Relaxed structures from a DFT study of interstitial Zn in LiNbO3 (R3c)

They can include metastable forms and reference structures, such as a clean host or a free molecule. Learned potentials proposed many of the starting structures, and made any amorphous part.

A periodic cell (Li16Nb16O48Zn, charge +2), relaxed in r2SCAN:
81
Lattice="-5.1376 -8.8986 0 -10.2753 0 0 -5.1376 -2.9662 -9.2559" pbc="T T T"
Li -10.28 -11.843 -9.202
Li -12.842 -7.417 -9.195
Li -7.692 -7.421 -9.207
Li -10.288 -2.975 -9.203
Nb -17.971 -10.374 -8.772
Nb -12.845 -10.351 -8.484
Nb -15.38 -5.94 -8.489
Nb -10.296 -5.949 -8.487
O -9.301 -10.607 -7.644
O -14.503 -10.534 -7.591
O -17.366 -8.899 -7.645
O -12.14 -8.825 -7.609
O -14.415 -7.323 -7.609
O -9.32 -7.298 -7.589
O -6.808 -6.154 -7.627
O -11.977 -6.112 -7.613
O -14.707 -4.429 -7.585
O -9.619 -4.381 -7.624
O -11.86 -2.762 -7.641
O -6.687 -2.827 -7.625
Li -15.439 -8.893 -6.939
Li -10.257 -8.933 -6.933
Li -12.822 -4.424 -6.927
Li -7.699 -4.447 -6.92
Li -17.965 -10.381 -6.372
Nb -12.848 -7.413 -6.198
Nb -7.693 -7.391 -6.224
Nb -10.277 -2.993 -6.224
Nb -5.156 -2.95 -6.226
O -16.23 -10.348 -5.327
O -10.938 -10.321 -5.313
O -8.624 -8.884 -5.338
O -13.851 -8.788 -5.31
O -16.324 -7.62 -5.305
O -11.164 -7.599 -5.301
O -13.532 -5.864 -5.311
O -8.392 -5.883 -5.321
O -11.286 -4.318 -5.319
O -6.133 -4.322 -5.327
O -8.615 -3.143 -5.311
O -13.69 -3.027 -5.324
Li -10.262 -5.92 -4.605
Li -5.149 -5.923 -4.608
Li -7.708 -1.495 -4.608
Zn -2.588 -1.471 -4.213
Nb -15.358 -8.878 -3.881
Nb -10.327 -8.857 -3.878
Nb -12.848 -4.502 -3.873
Nb -7.698 -4.44 -3.912
O -11.965 -9.082 -3.006
O -14.726 -7.355 -3.003
O -9.564 -7.355 -3.029
O -11.851 -5.823 -3.005
O -6.714 -5.811 -3.011
O -9.383 -4.64 -3.016
O -4.265 -4.615 -3.034
O -7.023 -2.908 -3.007
O -9.289 -1.388 -3.028
O -6.778 -9.095 -2.93
O -12.183 -2.939 -2.929
O -4.16 -1.326 -2.928
Li -12.848 -7.416 -2.388
Li -7.695 -7.431 -2.279
Li -10.283 -2.973 -2.286
Li -5.126 -2.956 -2.271
Nb -10.224 -5.895 -1.592
Nb -5.196 -5.905 -1.589
Nb -7.71 -1.538 -1.582
Nb -2.569 -1.48 -1.421
O -13.573 -8.859 -0.756
O -11.241 -7.327 -0.767
O -13.737 -6.074 -0.754
O -6.128 -7.276 -0.683
O -8.584 -6.112 -0.674
O -10.948 -4.413 -0.679
O -5.835 -4.374 -0.683
O -8.711 -2.873 -0.684
O -6.057 -1.666 -0.672
O -8.406 -8.836 -0.618
O -3.563 -2.865 -0.626
O -11.158 -1.654 -0.612

A periodic cell (Li16Nb16O48Zn, charge +1, atomic moments summing to 0.9 μB), relaxed in r2SCAN:
81
Lattice="-5.1376 -8.8986 0 -10.2753 0 0 -5.1376 -2.9662 -9.2559" pbc="T T T"
Li -17.949 -7.436 -9.204
Li -12.848 -7.399 -9.216
Li -10.288 -2.961 -9.2
Li -5.132 -2.965 -9.205
Nb -17.984 -10.418 -8.819
Nb -12.849 -10.345 -8.485
Nb -15.372 -5.968 -8.526
Nb -10.299 -5.946 -8.484
O -9.315 -10.585 -7.613
O -14.505 -10.529 -7.591
O -17.388 -8.883 -7.612
O -12.136 -8.825 -7.605
O -14.412 -7.334 -7.603
O -9.341 -7.293 -7.578
O -11.981 -6.104 -7.612
O -6.816 -6.128 -7.622
O -14.735 -4.432 -7.562
O -9.616 -4.379 -7.624
O -11.865 -2.767 -7.63
O -6.706 -2.827 -7.622
Li -15.46 -8.907 -6.954
Li -10.252 -8.933 -6.918
Li -7.705 -4.456 -6.926
Li -12.841 -4.418 -6.948
Li -18.002 -10.362 -6.4
Nb -7.649 -7.413 -6.278
Nb -5.136 -2.951 -6.263
Nb -12.857 -7.414 -6.201
Nb -10.288 -2.991 -6.223
O -16.224 -10.342 -5.325
O -10.95 -10.318 -5.303
O -8.633 -8.862 -5.292
O -13.84 -8.792 -5.301
O -16.302 -7.616 -5.301
O -11.169 -7.592 -5.302
O -13.534 -5.865 -5.304
O -8.392 -5.89 -5.312
O -11.278 -4.325 -5.31
O -6.12 -4.287 -5.284
O -8.621 -3.143 -5.322
O -13.676 -3.03 -5.324
Li -10.257 -5.942 -4.613
Li -5.154 -5.91 -4.611
Li -7.7 -1.517 -4.61
Zn -2.575 -1.473 -4.224
Nb -7.703 -4.499 -3.968
Nb -15.359 -8.868 -3.878
Nb -10.312 -8.884 -3.912
Nb -12.85 -4.5 -3.874
O -11.962 -9.071 -3.002
O -14.711 -7.353 -2.996
O -9.59 -7.362 -3.011
O -11.859 -5.819 -2.997
O -6.701 -5.833 -3.009
O -9.388 -4.611 -2.996
O -4.26 -4.613 -3.026
O -7.053 -2.933 -2.977
O -9.298 -1.383 -3.03
O -6.778 -9.089 -2.93
O -12.18 -2.933 -2.932
O -4.16 -1.34 -2.922
Li -12.839 -7.426 -2.4
Li -7.708 -7.437 -2.287
Li -10.272 -2.968 -2.272
Li -5.145 -2.968 -2.292
Nb -10.193 -5.888 -1.624
Nb -5.204 -5.909 -1.584
Nb -7.663 -1.555 -1.638
Nb -2.58 -1.484 -1.421
O -13.57 -8.855 -0.756
O -11.217 -7.276 -0.705
O -6.116 -7.288 -0.672
O -13.744 -6.067 -0.746
O -8.554 -6.108 -0.685
O -10.949 -4.402 -0.669
O -5.839 -4.375 -0.68
O -6.035 -1.664 -0.674
O -8.412 -8.833 -0.622
O -3.554 -2.876 -0.614
O -8.719 -2.824 -0.65
O -11.171 -1.643 -0.614

A periodic cell (Li16Nb16O48Zn, charge +2), relaxed in r2SCAN:
81
Lattice="-5.1376 -8.8986 0 -10.2753 0 0 -5.1376 -2.9662 -9.2559" pbc="T T T"
Li -17.995 -7.465 -9.241
Li -12.83 -7.467 -9.249
Li -15.386 -2.997 -9.241
Nb -10.285 -5.922 -8.793
Nb -12.833 -10.484 -8.561
Nb -17.927 -10.441 -8.56
Nb -15.396 -5.955 -8.555
O -14.509 -10.653 -7.671
O -9.379 -10.607 -7.682
O -17.313 -8.887 -7.659
O -12.114 -8.926 -7.657
O -14.382 -7.333 -7.678
O -9.301 -7.285 -7.682
O -11.861 -6.195 -7.669
O -6.797 -6.151 -7.652
O -9.628 -4.506 -7.657
O -14.705 -4.427 -7.67
O -11.852 -2.906 -7.651
O -6.693 -2.911 -7.659
Zn -10.223 -8.931 -7.076
Li -15.393 -8.969 -6.968
Li -12.825 -4.505 -6.956
Li -7.721 -4.488 -6.972
Li -10.298 -5.99 -6.275
Nb -12.888 -7.444 -6.247
Nb -7.65 -7.426 -6.243
Nb -5.125 -3.067 -6.215
Nb -10.261 -3.008 -6.227
O -16.093 -10.377 -5.361
O -10.929 -10.374 -5.378
O -13.83 -8.838 -5.372
O -8.711 -8.807 -5.41
O -11.131 -7.56 -5.384
O -13.517 -5.923 -5.354
O -8.486 -5.938 -5.359
O -11.195 -4.467 -5.366
O -13.711 -3.213 -5.356
O -8.592 -3.207 -5.354
O -16.287 -7.627 -5.342
O -6.129 -4.407 -5.347
Li -12.851 -1.527 -4.682
Li -7.676 -1.542 -4.665
Li -15.393 -5.967 -4.59
Li -10.26 -5.983 -4.197
Nb -15.394 -8.946 -3.937
Nb -10.263 -8.93 -3.922
Nb -12.813 -4.497 -3.915
Nb -7.702 -4.502 -3.914
O -11.953 -9.121 -3.083
O -6.8 -9.125 -3.057
O -6.709 -5.877 -3.065
O -4.216 -4.697 -3.059
O -12.125 -2.952 -3.063
O -7.018 -2.967 -3.055
O -9.276 -1.426 -3.05
O -4.128 -1.392 -3.062
O -14.71 -7.418 -3.047
O -9.594 -7.407 -2.998
O -11.828 -5.846 -2.996
O -9.364 -4.697 -2.985
Li -5.113 -3.02 -2.49
Li -12.816 -7.455 -2.317
Li -7.703 -7.457 -2.316
Li -10.266 -3.038 -2.319
Nb -7.751 -1.514 -1.656
Nb -2.523 -1.516 -1.652
Nb -5.122 -6.013 -1.631
Nb -10.258 -5.963 -1.528
O -5.841 -4.456 -0.774
O -3.53 -2.912 -0.79
O -6.016 -1.665 -0.787
O -13.519 -8.888 -0.735
O -8.37 -8.904 -0.728
O -11.262 -7.357 -0.698
O -6.124 -7.354 -0.731
O -13.751 -6.167 -0.708
O -8.588 -6.156 -0.673
O -10.962 -4.432 -0.684
O -8.685 -2.88 -0.724
O -11.153 -1.713 -0.722
Li -5.114 -0.031 -0.007

A periodic cell (Li16Nb16O48Zn, charge +1, atomic moments summing to 0.9 μB), relaxed in r2SCAN:
81
Lattice="-5.1376 -8.8986 0 -10.2753 0 0 -5.1376 -2.9662 -9.2559" pbc="T T T"
Nb -12.794 -10.412 -8.581
Li -10.266 -8.894 -8.619
Nb -10.242 -5.954 -8.578
Nb -17.946 -10.354 -8.545
Nb -15.386 -5.905 -8.522
O -14.486 -10.523 -7.655
O -9.397 -10.451 -7.677
O -14.393 -7.287 -7.669
O -11.938 -6.093 -7.669
O -14.691 -4.364 -7.654
O -9.58 -4.398 -7.658
O -11.839 -2.839 -7.666
O -6.675 -2.846 -7.658
O -17.264 -8.863 -7.627
O -12.044 -8.853 -7.629
O -9.352 -7.373 -7.629
O -6.77 -6.091 -7.636
Li -15.369 -8.875 -6.979
Li -7.681 -4.456 -6.982
Li -12.813 -4.446 -6.997
Li -10.244 -8.886 -6.518
Nb -12.773 -7.41 -6.293
Nb -7.696 -7.405 -6.255
Nb -10.23 -2.945 -6.322
Nb -5.108 -2.946 -6.233
O -16.086 -10.329 -5.352
O -13.817 -8.751 -5.36
O -16.311 -7.592 -5.354
O -13.493 -5.87 -5.366
O -8.371 -5.851 -5.387
O -13.704 -3.104 -5.369
O -8.546 -3.117 -5.373
O -10.917 -10.304 -5.304
O -8.688 -8.745 -5.3
O -11.154 -7.588 -5.295
O -11.208 -4.285 -5.319
O -6.082 -4.302 -5.346
Li -15.387 -5.942 -4.874
Li -17.96 -10.344 -4.672
Li -10.221 -5.928 -4.652
Li -12.797 -10.34 -4.632
Nb -15.346 -8.958 -4.022
Nb -12.766 -4.467 -4.037
Nb -7.739 -4.359 -3.985
Nb -10.269 -8.903 -3.851
O -6.783 -9.066 -3.052
O -6.755 -5.821 -3.095
O -9.366 -4.622 -3.052
O -11.946 -9.062 -3.003
O -14.71 -7.389 -3.042
O -9.556 -7.331 -3.008
O -11.861 -5.775 -2.978
O -4.196 -4.587 -3.019
O -6.999 -2.911 -3.028
O -9.25 -1.378 -3.043
O -4.141 -1.344 -2.988
O -12.182 -2.947 -2.944
Li -7.682 -7.431 -2.353
Li -12.85 -7.42 -2.298
Li -10.253 -2.978 -2.303
Li -5.103 -2.933 -2.284
Nb -5.201 -5.931 -1.918
Nb -2.455 -1.387 -1.691
Nb -10.186 -5.973 -1.62
Nb -7.708 -1.479 -1.584
Zn -12.854 -4.433 -0.855
O -13.514 -8.838 -0.705
O -8.356 -8.792 -0.72
O -11.241 -7.27 -0.708
O -6.082 -7.201 -0.68
O -13.768 -6.114 -0.729
O -8.562 -6.053 -0.694
O -10.939 -4.381 -0.743
O -5.739 -4.443 -0.684
O -8.69 -2.855 -0.722
O -3.539 -2.789 -0.704
O -11.134 -1.652 -0.698
O -6.025 -1.678 -0.718
Li -15.379 -8.862 -0.011
Li -7.659 -4.416 -0.029
Li -5.106 -0.022 -0.036

A periodic cell (Li16Nb16O48Zn, charge +1, atomic moments summing to 0.9 μB), relaxed in r2SCAN:
81
Lattice="-5.1376 -8.8986 0 -10.2753 0 0 -5.1376 -2.9662 -9.2559" pbc="T T T"
Li -17.981 -7.456 -9.247
Li -12.819 -7.491 -9.247
Li -10.242 -3.016 -9.247
Nb -10.286 -5.973 -8.838
Nb -12.822 -10.512 -8.607
Nb -17.935 -10.435 -8.559
Nb -15.404 -5.95 -8.559
O -14.514 -10.63 -7.664
O -9.382 -10.593 -7.685
O -17.307 -8.881 -7.661
O -14.405 -7.331 -7.671
O -9.311 -7.296 -7.662
O -6.801 -6.146 -7.652
O -14.701 -4.424 -7.668
O -6.688 -2.922 -7.658
O -12.147 -8.922 -7.64
O -11.876 -6.174 -7.63
O -9.661 -4.496 -7.622
O -11.875 -2.897 -7.642
Zn -10.261 -8.935 -7.051
Li -15.394 -8.975 -6.972
Li -12.809 -4.508 -6.955
Li -7.738 -4.491 -6.986
Nb -12.865 -7.431 -6.286
Li -10.298 -5.95 -6.304
Nb -10.218 -3.02 -6.288
Nb -7.661 -7.431 -6.24
Nb -5.129 -3.072 -6.221
O -16.092 -10.378 -5.353
O -10.924 -10.361 -5.392
O -8.697 -8.817 -5.394
O -11.116 -7.565 -5.378
O -8.488 -5.935 -5.359
O -13.721 -3.205 -5.357
O -8.57 -3.208 -5.353
O -13.815 -8.803 -5.336
O -16.296 -7.621 -5.347
O -13.532 -5.921 -5.345
O -11.206 -4.435 -5.321
O -6.121 -4.407 -5.34
Li -12.843 -1.541 -4.684
Li -7.669 -1.524 -4.68
Li -15.389 -5.985 -4.585
Li -10.266 -5.984 -4.206
Nb -15.392 -8.998 -3.989
Nb -12.797 -4.524 -3.952
Nb -10.261 -8.928 -3.916
Nb -7.709 -4.498 -3.91
O -11.949 -9.127 -3.08
O -6.718 -5.871 -3.067
O -4.221 -4.686 -3.054
O -4.135 -1.398 -3.058
O -6.8 -9.103 -3.04
O -14.739 -7.437 -3.02
O -9.588 -7.408 -2.995
O -11.831 -5.867 -2.995
O -9.371 -4.695 -2.988
O -12.155 -2.969 -3.036
O -7.012 -2.967 -3.049
O -9.273 -1.445 -3.042
Li -5.12 -3.035 -2.5
Li -12.835 -7.473 -2.342
Li -7.678 -7.457 -2.315
Li -10.278 -3.04 -2.327
Nb -5.077 -6.024 -1.684
Nb -2.494 -1.51 -1.69
Nb -7.755 -1.521 -1.646
Nb -10.265 -5.973 -1.526
O -5.839 -4.448 -0.777
O -6.025 -1.66 -0.779
O -13.521 -8.886 -0.737
O -8.379 -8.896 -0.72
O -11.25 -7.368 -0.688
O -6.134 -7.309 -0.701
O -13.727 -6.158 -0.714
O -8.598 -6.146 -0.678
O -10.965 -4.433 -0.686
O -8.671 -2.894 -0.71
O -3.505 -2.861 -0.713
O -11.124 -1.713 -0.735
Li -10.259 -0.022 -0.013

A periodic cell (Li38Nb38O114Zn, charge +2), relaxed in r2SCAN:
191
Lattice="7.7065 10.3818 4.6279 12.8441 -1.4831 -4.6279 -5.1376 11.8649 -4.6279" pbc="T T T"
O 8.39 8.951 -7.676
O 6.126 10.507 -7.696
O 8.59 11.684 -7.687
Li 5.139 8.899 -6.97
Li 10.275 8.884 -6.935
Li 7.702 13.342 -6.942
Nb 10.271 5.943 -6.245
Nb 2.566 10.379 -6.245
Nb 7.712 10.38 -6.235
Nb 10.265 14.819 -6.242
O 12.056 3.004 -5.373
O 9.339 4.483 -5.38
O 6.836 5.739 -5.375
O 11.945 5.739 -5.372
O 4.454 7.459 -5.356
O 9.578 7.45 -5.353
O 1.568 9.014 -5.367
O 6.708 9.02 -5.37
O 11.839 9.002 -5.367
O -0.895 10.199 -5.35
O 4.239 10.196 -5.369
O 9.385 10.19 -5.361
O 1.881 11.919 -5.372
O 7.03 11.921 -5.368
O 12.164 11.913 -5.356
O 9.286 13.458 -5.365
O 11.956 14.642 -5.362
O 9.598 16.366 -5.364
O 11.858 17.904 -5.354
O 4.144 13.448 -5.345
O 6.823 14.654 -5.344
Li 2.567 7.414 -4.626
Li 7.696 7.421 -4.624
Li 12.823 7.402 -4.625
Li 0 11.862 -4.622
Li 5.142 11.851 -4.637
Li 10.275 11.85 -4.627
Li 7.707 16.312 -4.631
Li 12.842 16.305 -4.606
Li 10.276 2.968 -4.22
Nb 10.276 0 -3.924
Nb 12.838 4.45 -3.926
Nb 7.71 4.454 -3.92
Nb 0.007 8.891 -3.931
Nb 5.13 8.88 -3.938
Nb 10.28 8.897 -3.915
Nb -2.565 13.328 -3.908
Nb 2.555 13.33 -3.917
Nb 7.717 13.337 -3.917
Nb 12.835 13.358 -3.944
Nb 10.275 17.791 -3.924
Nb 15.415 17.797 -3.919
O 8.597 -0.178 -3.073
O 5.817 1.543 -3.051
O 13.834 3.082 -3.059
O 8.402 5.988 -3.056
O 13.518 5.979 -3.053
O 0.994 7.524 -3.055
O 6.135 7.533 -3.057
O 5.819 10.433 -3.057
O 16.119 10.418 -3.061
O 3.55 11.964 -3.059
O 13.869 11.984 -3.063
O 6.031 13.155 -3.066
O 3.236 14.883 -3.06
O 8.404 14.884 -3.056
O 13.529 14.88 -3.053
O 0.983 16.434 -3.059
O 6.13 16.439 -3.058
O 16.403 16.422 -3.053
O 3.444 17.633 -3.057
O 10.961 19.337 -3.063
O 10.945 1.533 -3.027
O 3.555 3.086 -3.047
O 8.704 3.096 -3.024
O 6.043 4.268 -3.049
O 11.178 4.255 -3.018
O 3.251 5.979 -3.045
O 11.272 7.528 -3.049
O -1.679 8.68 -3.05
O 3.459 8.705 -3.047
O 8.599 8.716 -3.05
O 13.731 8.716 -3.048
O 0.677 10.424 -3.042
O 10.965 10.434 -3.044
O -1.583 11.968 -3.04
O 8.712 11.973 -3.045
O 0.876 13.151 -3.046
O 11.177 13.163 -3.043
O 16.378 13.155 -3.043
O -1.886 14.883 -3.048
O 11.269 16.433 -3.043
O 8.59 17.618 -3.049
O 13.733 17.614 -3.048
Li 5.134 14.821 -2.435
Li 7.708 1.486 -2.314
Li -0.018 5.944 -2.349
Li 5.147 5.928 -2.316
Li 10.281 5.925 -2.31
Li 15.396 5.922 -2.305
Li 2.565 10.368 -2.321
Li 7.711 10.373 -2.331
Li 12.839 10.373 -2.313
Li -0.014 14.812 -2.323
Li 10.28 14.83 -2.313
Li 15.412 14.833 -2.338
Li 7.702 19.287 -2.311
Li 17.963 13.347 -1.66
Nb 2.503 16.329 -1.661
Nb 0.054 2.997 -1.626
Nb 5.14 2.954 -1.603
Nb 2.557 7.39 -1.625
Nb 7.712 7.415 -1.614
Nb 12.834 7.409 -1.599
Nb 17.983 7.369 -1.616
Nb 5.144 11.823 -1.647
Nb -0.004 11.85 -1.603
Nb 10.289 11.871 -1.615
Nb 15.347 11.879 -1.625
Nb 7.725 16.329 -1.637
Nb 12.856 16.311 -1.612
Nb 5.139 20.767 -1.6
Nb 10.271 2.964 -1.541
O 17.309 8.979 -0.788
O 19.54 10.518 -0.788
O 17.112 11.766 -0.776
O 4.423 13.392 -0.789
O 6.724 14.921 -0.787
O 4.248 16.175 -0.797
O 1.883 0.075 -0.744
O 4.135 1.603 -0.73
O 1.676 2.814 -0.72
O 6.811 2.779 -0.734
O 4.457 4.509 -0.736
O 9.577 4.508 -0.711
O 1.557 6.031 -0.749
O 6.71 6.058 -0.74
O 11.844 6.052 -0.728
O 4.235 7.235 -0.735
O 9.385 7.239 -0.736
O 14.522 7.224 -0.744
O 1.879 8.94 -0.733
O 7.026 8.96 -0.739
O 12.166 8.959 -0.732
O 4.145 10.496 -0.738
O 9.285 10.499 -0.729
O 14.433 10.497 -0.735
O 1.671 11.67 -0.73
O 6.8 11.691 -0.734
O 11.961 11.683 -0.741
O 9.594 13.4 -0.732
O 14.714 13.405 -0.734
O 1.585 14.95 -0.736
O 11.851 14.95 -0.729
O 9.381 16.134 -0.736
O 7.018 17.84 -0.732
O 1.874 17.855 -0.742
O 4.134 19.41 -0.732
O 1.669 20.587 -0.737
Li 7.697 4.447 -0.011
Li 2.581 4.455 0.021
Li 5.145 8.906 -0.006
Li 10.29 8.89 0.003
Li 15.421 8.884 -0.014
Li 2.56 13.325 -0.017
Li 7.698 13.342 -0.005
Li 12.836 13.346 0.021
Li 5.133 17.83 -0.003
Nb 5.101 14.876 0.466
Nb 5.116 5.945 0.676
Nb 10.268 5.945 0.716
Nb 2.539 10.334 0.681
Nb 7.752 10.372 0.669
Nb 12.837 10.377 0.714
Nb 10.285 14.823 0.693
O 3.463 5.754 1.575
O 5.819 7.486 1.574
O 10.956 7.486 1.589
O 3.556 9.012 1.577
O 8.694 9.02 1.583
O 13.833 9.015 1.576
O 6.029 10.215 1.551
O 11.16 10.204 1.581
O 8.365 11.931 1.578
O 6.077 13.519 1.573
O 8.582 14.652 1.573
O 5.777 16.295 1.589
Zn 5.157 11.875 2.214
Li 7.709 7.42 2.318
Li 10.28 11.857 2.321
Li 7.699 10.392 4.61

A periodic cell (Li16Nb16O48Zn, charge +2), relaxed in HSE06:
81
Lattice="-5.1376 -8.8986 0 -10.2753 0 0 -5.1376 -2.9662 -9.2559" pbc="T T T"
Nb -10.292 -5.929 -8.778
Nb -12.829 -10.48 -8.556
Nb -17.93 -10.43 -8.554
Nb -15.398 -5.961 -8.548
O -14.462 -10.69 -7.668
O -9.35 -10.619 -7.681
O -17.353 -8.905 -7.656
O -12.147 -8.942 -7.655
O -14.367 -7.279 -7.669
O -9.308 -7.262 -7.67
O -11.827 -6.217 -7.667
O -9.67 -4.529 -7.659
O -14.76 -4.446 -7.665
O -6.688 -2.861 -7.662
O -6.755 -6.194 -7.644
O -11.845 -2.843 -7.648
Zn -10.233 -8.934 -7.055
Li -15.387 -8.971 -6.984
Li -12.826 -4.494 -6.984
Li -7.715 -4.491 -6.996
Li -10.291 -5.989 -6.296
Nb -12.882 -7.441 -6.243
Nb -7.658 -7.435 -6.239
Nb -5.124 -3.06 -6.218
Nb -10.256 -3.011 -6.227
O -16.037 -10.404 -5.35
O -10.883 -10.385 -5.384
O -13.837 -8.776 -5.362
O -8.72 -8.767 -5.404
O -11.163 -7.596 -5.384
O -8.435 -5.956 -5.361
O -13.471 -5.943 -5.354
O -11.206 -4.417 -5.367
O -13.758 -3.243 -5.352
O -8.631 -3.238 -5.351
O -16.342 -7.664 -5.329
O -6.134 -4.344 -5.344
Li -12.846 -1.53 -4.697
Li -7.675 -1.536 -4.687
Li -15.397 -5.965 -4.615
Li -10.257 -5.981 -4.211
Nb -15.396 -8.946 -3.926
Nb -10.259 -8.936 -3.911
Nb -12.818 -4.498 -3.911
Nb -7.7 -4.498 -3.909
O -11.905 -9.16 -3.073
O -6.7 -5.82 -3.06
O -4.178 -4.73 -3.056
O -4.119 -1.346 -3.056
O -6.756 -9.169 -3.041
O -14.764 -7.436 -3.039
O -9.639 -7.429 -2.998
O -11.82 -5.798 -2.998
O -9.326 -4.729 -2.986
O -12.181 -2.976 -3.05
O -7.067 -2.984 -3.048
O -9.264 -1.367 -3.034
Li -5.116 -3.021 -2.507
Li -12.815 -7.456 -2.346
Li -7.698 -7.457 -2.344
Li -10.267 -3.035 -2.344
Nb -5.122 -6.008 -1.623
Nb -7.75 -1.514 -1.643
Nb -2.527 -1.519 -1.636
Nb -10.258 -5.965 -1.531
O -5.788 -4.468 -0.766
O -3.549 -2.858 -0.772
O -6.056 -1.713 -0.766
O -13.465 -8.908 -0.731
O -8.318 -8.919 -0.723
O -11.277 -7.3 -0.692
O -6.134 -7.298 -0.729
O -13.79 -6.195 -0.71
O -8.634 -6.195 -0.67
O -10.905 -4.452 -0.679
O -8.697 -2.828 -0.719
O -11.199 -1.751 -0.713
Li -12.854 -4.498 -0.011
Li -7.693 -4.505 -0.02
Li -10.248 -0.028 -0.012
Li -5.118 -0.027 -0.035

A periodic cell (Li16Nb16O48Zn, charge +1, net moment 1 μB), relaxed in HSE06:
81
Lattice="-5.1376 -8.8986 0 -10.2753 0 0 -5.1376 -2.9662 -9.2559" pbc="T T T"
Li -10.293 -8.878 -8.658
Nb -17.962 -10.399 -8.553
Nb -12.772 -10.412 -8.61
Nb -10.293 -5.932 -8.6
Nb -15.345 -5.895 -8.54
O -14.448 -10.591 -7.671
O -9.364 -10.496 -7.687
O -17.329 -8.847 -7.698
O -9.301 -7.312 -7.696
O -14.389 -7.232 -7.669
O -6.76 -6.164 -7.72
O -11.904 -6.126 -7.671
O -9.647 -4.416 -7.659
O -11.846 -2.78 -7.651
O -6.667 -2.795 -7.666
O -12.116 -8.855 -7.641
O -14.744 -4.391 -7.65
Li -15.372 -8.897 -7.017
Li -7.691 -4.469 -7.017
Li -12.816 -4.459 -6.946
Li -10.24 -8.883 -6.534
Nb -12.777 -7.424 -6.27
Nb -10.202 -2.936 -6.314
Nb -7.686 -7.408 -6.23
Nb -5.123 -2.94 -6.221
O -16.017 -10.323 -5.368
O -16.335 -7.604 -5.367
O -13.427 -5.879 -5.379
O -8.324 -5.875 -5.395
O -6.108 -4.261 -5.359
O -8.595 -3.169 -5.356
O -13.76 -3.142 -5.377
O -10.878 -10.318 -5.31
O -13.82 -8.685 -5.342
O -8.684 -8.708 -5.319
O -11.173 -7.625 -5.314
O -11.246 -4.21 -5.327
Li -15.347 -5.924 -4.852
Li -17.949 -10.378 -4.676
Li -10.227 -5.926 -4.673
Li -12.794 -10.335 -4.648
Nb -15.366 -8.96 -4.001
Nb -12.746 -4.459 -4.003
Nb -7.724 -4.381 -3.961
Nb -10.259 -8.893 -3.849
O -6.724 -5.762 -3.072
O -9.321 -4.654 -3.052
O -4.188 -4.643 -3.09
O -11.903 -9.097 -3.006
O -6.75 -9.112 -3.043
O -14.777 -7.407 -3.017
O -9.602 -7.355 -3.008
O -11.822 -5.751 -3.035
O -12.223 -2.921 -3.009
O -7.056 -2.921 -3.032
O -9.233 -1.319 -3.044
O -4.137 -1.298 -2.993
Li -12.854 -7.395 -2.305
Li -7.676 -7.435 -2.343
Li -10.265 -2.998 -2.313
Li -5.061 -2.945 -2.298
Nb -5.134 -5.896 -1.911
Nb -2.46 -1.443 -1.679
Nb -10.24 -5.953 -1.617
Nb -7.705 -1.474 -1.608
O -10.928 -4.396 -0.755
O -13.469 -8.851 -0.714
O -8.285 -8.826 -0.732
O -11.274 -7.226 -0.725
O -6.112 -7.128 -0.673
O -13.8 -6.106 -0.718
O -8.644 -6.102 -0.702
O -5.704 -4.425 -0.699
O -8.702 -2.799 -0.727
O -3.527 -2.768 -0.702
O -11.159 -1.687 -0.722
O -6.061 -1.698 -0.729
Li -15.397 -8.842 -0.069
Zn -12.838 -4.431 -0.142
Li -10.187 -8.903 -0.043
Li -7.662 -4.459 -0.045

A periodic cell (Li16Nb16O48Zn, charge +1, net moment 1 μB), relaxed in HSE06:
81
Lattice="-5.1376 -8.8986 0 -10.2753 0 0 -5.1376 -2.9662 -9.2559" pbc="T T T"
Nb -10.289 -5.927 -8.773
Nb -17.933 -10.456 -8.575
Nb -15.387 -5.952 -8.578
Nb -12.819 -10.475 -8.549
O -14.464 -10.679 -7.673
O -9.363 -10.627 -7.698
O -14.357 -7.274 -7.679
O -9.301 -7.258 -7.672
O -11.823 -6.21 -7.669
O -6.734 -6.165 -7.673
O -9.661 -4.528 -7.659
O -14.743 -4.427 -7.665
O -11.834 -2.867 -7.665
O -6.699 -2.871 -7.664
O -17.37 -8.953 -7.636
O -12.13 -8.945 -7.649
Li -15.394 -8.958 -6.988
Zn -10.203 -8.941 -6.991
Li -12.824 -4.497 -6.999
Li -7.715 -4.505 -6.964
Nb -7.61 -7.422 -6.296
Li -10.256 -5.986 -6.282
Nb -12.887 -7.443 -6.24
Nb -5.116 -3.073 -6.228
Nb -10.262 -3.002 -6.231
O -16.057 -10.401 -5.357
O -10.895 -10.405 -5.39
O -13.836 -8.782 -5.366
O -8.809 -8.763 -5.359
O -11.186 -7.576 -5.376
O -13.48 -5.938 -5.356
O -11.209 -4.412 -5.368
O -8.64 -3.208 -5.361
O -16.312 -7.668 -5.332
O -8.465 -5.89 -5.303
O -6.128 -4.351 -5.348
O -13.752 -3.237 -5.346
Li -18.013 -10.388 -4.726
Li -7.658 -1.543 -4.674
Li -15.402 -5.972 -4.618
Li -10.235 -5.987 -4.208
Nb -7.738 -4.559 -3.954
Nb -15.408 -8.938 -3.933
Nb -10.214 -8.942 -3.926
Nb -12.812 -4.496 -3.914
O -11.912 -9.166 -3.103
O -6.696 -5.825 -3.057
O -4.177 -4.73 -3.058
O -7.098 -2.992 -3.069
O -6.768 -9.163 -3.046
O -14.763 -7.437 -3.036
O -9.644 -7.436 -2.966
O -11.825 -5.802 -2.999
O -9.345 -4.719 -2.96
O -12.174 -2.984 -3.043
O -9.285 -1.364 -3.045
O -4.117 -1.37 -3.036
Li -5.155 -3.033 -2.521
Li -12.804 -7.481 -2.353
Li -7.694 -7.457 -2.342
Li -10.255 -3.027 -2.337
Nb -7.723 -1.53 -1.7
Nb -5.122 -6.006 -1.625
Nb -2.534 -1.522 -1.638
Nb -10.247 -5.963 -1.539
O -13.451 -8.92 -0.759
O -5.786 -4.467 -0.77
O -3.533 -2.866 -0.761
O -6.041 -1.723 -0.781
O -8.317 -8.924 -0.72
O -11.273 -7.287 -0.683
O -6.133 -7.302 -0.732
O -13.787 -6.193 -0.716
O -8.625 -6.194 -0.667
O -10.907 -4.454 -0.675
O -8.689 -2.817 -0.737
O -11.187 -1.741 -0.732
Li -12.843 -4.507 -0.016
Li -7.696 -4.492 -0.032
Li -10.225 -0.034 -0.02
Li -5.123 -0.024 -0.038
